Relaxed structures: Cs2KNiF6

Films of Cs2KNiF6 with (110) faces were cut to different thicknesses. Each has the bulk's composition, and bare surfaces. The in-plane lattice was held at the bulk's, and all atoms relaxed.

Cs2KNiF6 (Fm-3m), spin-polarized, relaxed in r2SCAN (doubtful: the run may have ended in a false, metastable or unconverged electronic or spin state):
{"group": "Fm-3m", "cell": {"a": 8.964}, "sites": [["Cs", "8c", 0.25, 0.25, 0.25], ["F", "24e", 0, 0, 0.2865], ["K", "4a", 0, 0, 0], ["Ni", "4b", 0, 0, 0.5]]}

The (110) surface of Cs2KNiF6 (Fm-3m), 6.3 Å film, spin-polarized, relaxed in r2SCAN:
20
Lattice="6.3034 0 0 0 8.9144 0 0 0 18.8002" pbc="T T F"
F 1.862 0 6.809
F 4.441 0 6.809
K 3.152 4.457 7.681
Cs 0 2.024 7.843
Cs 0 6.89 7.843
Ni 3.152 0 8.059
F 3.152 2.02 8.073
F 3.152 6.894 8.073
F 1.852 0 9.383
F 4.451 0 9.383
F 1.3 4.457 9.417
F 5.004 4.457 9.417
F 0 2.437 10.727
Ni 0 4.457 10.742
F 0 6.477 10.727
Cs 3.152 2.433 10.958
Cs 3.152 6.481 10.958
K 0 0 11.12
F 1.29 4.457 11.991
F 5.014 4.457 11.991

The (110) surface of Cs2KNiF6 (Fm-3m), 6.3 Å film, spin-polarized, relaxed in PBEsol:
20
Lattice="6.2737 0 0 0 8.8723 0 0 0 18.8002" pbc="T T F"
F 1.846 0 6.829
F 4.428 0 6.829
K 3.137 4.436 7.664
Cs 0 1.994 7.872
Cs 0 6.878 7.872
Ni 3.137 0 8.08
F 3.137 2.023 8.084
F 3.137 6.849 8.084
F 1.838 0 9.406
F 4.436 0 9.406
F 1.299 4.436 9.394
F 4.974 4.436 9.394
F 0 2.413 10.716
Ni 0 4.436 10.72
F 0 6.459 10.716
Cs 3.137 2.442 10.928
Cs 3.137 6.43 10.928
K 0 0 11.136
F 1.291 4.436 11.971
F 4.982 4.436 11.971

The (110) surface of Cs2KNiF6 (Fm-3m), 9.4 Å film, spin-polarized, relaxed in r2SCAN:
30
Lattice="6.3034 0 0 0 8.9144 0 0 0 21.937" pbc="T T F"
F 1.852 0 6.666
F 4.451 0 6.666
K 3.152 4.457 7.818
Ni 3.152 0 7.896
F 3.152 1.961 7.924
Cs 0 2.069 7.868
Cs 0 6.845 7.868
F 3.152 6.953 7.924
F 1.847 0 9.199
F 4.457 0 9.199
F 1.349 4.457 9.538
F 4.955 4.457 9.538
K 0 0 10.968
Cs 3.152 2.312 10.968
F 0 2.525 10.968
Ni 0 4.457 10.968
F 0 6.389 10.968
Cs 3.152 6.603 10.968
F 1.349 4.457 12.399
F 4.955 4.457 12.399
F 1.847 0 12.738
F 4.457 0 12.738
Ni 3.152 0 14.041
F 3.152 1.961 14.013
F 3.152 6.953 14.013
Cs 0 2.069 14.069
K 3.152 4.457 14.119
Cs 0 6.845 14.069
F 1.852 0 15.271
F 4.451 0 15.271

The (110) surface of Cs2KNiF6 (Fm-3m), 12.5 Å film, spin-polarized, relaxed in r2SCAN:
40
Lattice="6.3034 0 0 0 8.9144 0 0 0 25.0738" pbc="T T F"
F 1.86 0 6.666
F 4.443 0 6.666
Cs 0 2.06 7.847
K 3.152 4.457 7.752
Cs 0 6.854 7.847
Ni 3.152 0 7.902
F 3.152 1.938 7.927
F 3.152 6.976 7.927
F 1.849 0 9.201
F 4.454 0 9.201
F 1.344 4.457 9.422
F 4.96 4.457 9.422
F 0 2.535 10.838
Ni 0 4.457 10.839
F 0 6.38 10.838
Cs 3.152 2.249 11.009
Cs 3.152 6.665 11.009
K 0 0 11.051
F 1.363 4.457 12.222
F 4.94 4.457 12.222
F 1.789 0 12.852
F 4.515 0 12.852
K 3.152 4.457 14.023
Cs 0 2.208 14.065
Cs 0 6.706 14.065
Ni 3.152 0 14.235
F 3.152 1.923 14.235
F 3.152 6.992 14.235
F 1.808 0 15.652
F 4.495 0 15.652
F 1.303 4.457 15.872
F 5.001 4.457 15.872
F 0 2.519 17.147
F 0 6.395 17.147
Cs 3.152 2.397 17.227
Ni 0 4.457 17.172
Cs 3.152 6.517 17.227
K 0 0 17.322
F 1.291 4.457 18.407
F 5.012 4.457 18.407

The (110) surface of Cs2KNiF6 (Fm-3m), 12.5 Å film, spin-polarized, relaxed in PBEsol (doubtful):
40
Lattice="6.2737 0 0 0 8.8723 0 0 0 25.0738" pbc="T T F"
F 1.837 0 6.707
F 4.437 0 6.707
Cs 0 2.027 7.85
K 3.137 4.436 7.768
Cs 0 6.845 7.85
Ni 3.137 0 7.945
F 3.137 1.973 7.976
F 3.137 6.899 7.976
F 1.82 0 9.251
F 4.453 0 9.251
F 1.34 4.436 9.447
F 4.934 4.436 9.447
F 0 2.61 10.859
Ni 0 4.436 10.854
F 0 6.262 10.859
Cs 3.137 2.258 10.969
Cs 3.137 6.614 10.969
K 0 0 11.069
F 1.364 4.436 12.233
F 4.91 4.436 12.233
F 1.773 0 12.841
F 4.501 0 12.841
K 3.137 4.436 14.005
Cs 0 2.178 14.105
Cs 0 6.694 14.105
Ni 3.137 0 14.219
F 3.137 1.826 14.215
F 3.137 7.046 14.215
F 1.797 0 15.627
F 4.477 0 15.627
F 1.317 4.436 15.823
F 4.957 4.436 15.823
F 0 2.463 17.098
Ni 0 4.436 17.128
F 0 6.409 17.098
Cs 3.137 2.409 17.224
Cs 3.137 6.463 17.224
K 0 0 17.306
F 1.3 4.436 18.367
F 4.974 4.436 18.367
